Relaxed structures: Mg5ZnS6

One point defect at a time was put into Mg5ZnS6: Mg-on-S antisite (next to 6 Mg); Mg vacancy (site 1 of 3); Mg vacancy (site 2 of 3). The perfect cell has 24 atoms. Its lattice was held, and the atoms relaxed.

Mg5ZnS6 (C2/m), relaxed in r2SCAN (VASP):
{"group": "C2/m", "cell": {"a": 18.993, "b": 3.658, "c": 6.337, "beta": 109.41}, "sites": [["Mg", "2a", 0, 0, 0], ["Mg", "4i", 0.1662, 0, 0.8327], ["Mg", "4i", 0.1663, 0.5, 0.3338], ["S", "4i", 0.0813, 0, 0.4186], ["S", "4i", 0.0828, 0.5, 0.9145], ["S", "4i", 0.2498, 0, 0.2506], ["Zn", "2d", 0, 0.5, 0.5]]}

A neutral Mg-on-S antisite (next to 6 Mg) in Mg5ZnS6 (C2/m), 24-atom cell, spin-polarized, relaxed in r2SCAN (VASP):
24
Lattice="0 7.3153 0 2.1081 3.6576 -5.9757 -9.4967 1.8288 -0.0036" pbc="T T T"
Mg -7.314 9.17 -5.978
S 0.373 9.136 -5.509
S 0.463 5.484 -5.445
Mg -1.258 3.755 -5
Mg -1.252 7.2 -5.031
S -3.154 5.494 -4.503
Mg -3.224 9.122 -4.422
Mg -5.122 7.172 -3.974
Mg -5.089 3.81 -3.923
S -6.817 5.484 -3.52
S -6.717 9.154 -3.473
Zn 0.97 9.09 -2.992
Zn -8.487 7.387 -2.845
S -0.669 3.682 -2.502
S -0.733 7.315 -2.53
Mg -2.477 5.483 -2.024
Mg -2.368 1.858 -1.792
S -4.211 3.659 -1.502
S -4.215 7.316 -1.508
Mg -6.027 5.474 -1.182
Mg -5.957 9.146 -1.014
S -7.732 3.651 -0.548
S -7.676 7.304 -0.465
Mg -9.467 9.104 -0.074

A neutral Mg-on-S antisite (next to 6 Mg) in Mg5ZnS6 (C2/m), 24-atom cell, spin-polarized, relaxed in PBEsol (VASP):
24
Lattice="0 7.2876 0 2.1003 3.6438 -5.9536 -9.4607 1.8219 -0.0033" pbc="T T T"
S 0.363 9.106 -5.487
S 0.484 5.469 -5.397
Mg -1.252 3.755 -4.999
Mg -1.256 7.174 -5.024
S -3.144 5.475 -4.493
Mg -3.222 9.093 -4.372
Mg -5.124 7.122 -3.965
Mg -5.081 3.809 -3.906
S -6.83 5.454 -3.496
S -6.685 9.115 -3.463
Zn 0.959 9.053 -2.986
Zn -8.446 7.358 -2.83
S -0.673 3.662 -2.505
S -0.732 7.295 -2.532
Mg -2.459 5.459 -2.021
Mg -2.343 1.852 -1.759
S -4.189 3.64 -1.502
S -4.192 7.294 -1.518
Mg -5.984 5.451 -1.168
Mg -5.936 9.112 -1.019
S -7.697 3.637 -0.544
S -7.634 7.271 -0.457
Mg -9.426 9.065 -0.082
Mg -9.386 5.497 -0.01

A neutral Mg vacancy (site 1 of 3) in Mg5ZnS6 (C2/m), 24-atom cell, relaxed in r2SCAN (VASP):
23
Lattice="0 7.3153 0 2.1081 3.6576 -5.9757 -9.4967 1.8288 -0.0036" pbc="T T T"
S 0.336 5.523 -5.422
S 0.344 9.116 -5.422
Mg -1.356 3.657 -4.986
Mg -1.418 7.32 -4.985
S -3.193 5.479 -4.48
S -3.178 9.153 -4.467
Mg -4.959 7.289 -4.019
Mg -4.957 10.996 -4.014
S -6.691 9.138 -3.49
S -6.743 5.485 -3.431
Zn 1.054 1.829 -2.988
Zn 1.054 5.486 -2.988
S -0.698 3.663 -2.489
S -0.646 7.317 -2.549
Mg -2.431 1.806 -1.965
Mg -2.429 5.513 -1.96
S -4.211 3.649 -1.512
S -4.195 7.323 -1.499
Mg -5.97 5.481 -0.994
Mg -6.032 9.145 -0.993
S -7.732 3.686 -0.557
S -7.724 7.278 -0.557
Mg 0 3.658 0

A neutral Mg vacancy (site 1 of 3) in Mg5ZnS6 (C2/m), 24-atom cell, relaxed in PBEsol (VASP):
23
Lattice="0 7.2876 0 2.1003 3.6438 -5.9536 -9.4607 1.8219 -0.0033" pbc="T T T"
S 0.345 5.493 -5.395
S 0.354 9.09 -5.395
Mg -1.358 3.642 -4.969
Mg -1.403 7.294 -4.964
S -3.178 5.458 -4.46
S -3.168 9.117 -4.449
Mg -4.944 7.261 -4.007
Mg -4.944 10.955 -4
S -6.677 9.104 -3.473
S -6.736 5.464 -3.425
Zn 1.05 1.822 -2.977
Zn 1.05 5.466 -2.977
S -0.683 3.649 -2.484
S -0.625 7.289 -2.532
Mg -2.417 1.798 -1.957
Mg -2.416 5.492 -1.95
S -4.192 3.636 -1.508
S -4.182 7.295 -1.497
Mg -5.958 5.459 -0.993
Mg -6.002 9.112 -0.988
S -7.714 3.663 -0.562
S -7.706 7.26 -0.562
Mg 0 3.644 0

A neutral Mg vacancy (site 2 of 3) in Mg5ZnS6 (C2/m), 24-atom cell, relaxed in r2SCAN (VASP):
23
Lattice="0 7.3153 0 2.1081 3.6576 -5.9757 -9.4967 1.8288 -0.0036" pbc="T T T"
Mg -7.369 5.501 -5.961
Mg -7.37 9.131 -5.964
S 0.368 5.498 -5.464
S 0.358 9.134 -5.465
Mg -1.406 3.652 -4.975
Mg -1.455 7.314 -4.959
S -3.142 5.449 -4.494
S -3.147 9.169 -4.491
Mg -4.895 3.656 -3.992
S -6.768 5.448 -3.464
S -6.784 9.21 -3.456
Zn -8.388 3.675 -2.963
Zn -8.362 7.317 -3.023
S -0.665 3.663 -2.488
S -0.678 7.286 -2.49
Mg -2.522 5.521 -2.037
Mg -2.506 9.106 -2.034
S -4.21 3.656 -1.498
S -4.216 7.315 -1.453
Mg -5.971 1.817 -0.984
Mg -5.97 5.497 -0.986
S -7.759 3.659 -0.589
S -7.752 7.315 -0.518

A neutral Mg vacancy (site 2 of 3) in Mg5ZnS6 (C2/m), 24-atom cell, relaxed in PBEsol (VASP):
23
Lattice="0 7.2876 0 2.1003 3.6438 -5.9536 -9.4607 1.8219 -0.0033" pbc="T T T"
Mg -7.341 5.481 -5.936
Mg -7.341 9.096 -5.941
S 0.364 5.477 -5.44
S 0.357 9.101 -5.44
Mg -1.416 10.928 -4.963
Mg -1.448 7.288 -4.941
S -3.143 5.44 -4.473
S -3.145 9.127 -4.47
Mg -4.884 10.929 -3.977
S -6.751 5.425 -3.446
S -6.763 9.167 -3.441
Zn -8.356 3.655 -2.953
Zn -8.334 7.285 -3.009
S -0.649 3.656 -2.485
S -0.654 7.26 -2.485
Mg -2.501 5.499 -2.023
Mg -2.485 9.074 -2.022
S -4.19 3.643 -1.493
S -4.201 7.288 -1.463
Mg -5.946 1.812 -0.981
Mg -5.945 5.475 -0.982
S -7.728 3.645 -0.587
S -7.724 7.288 -0.524
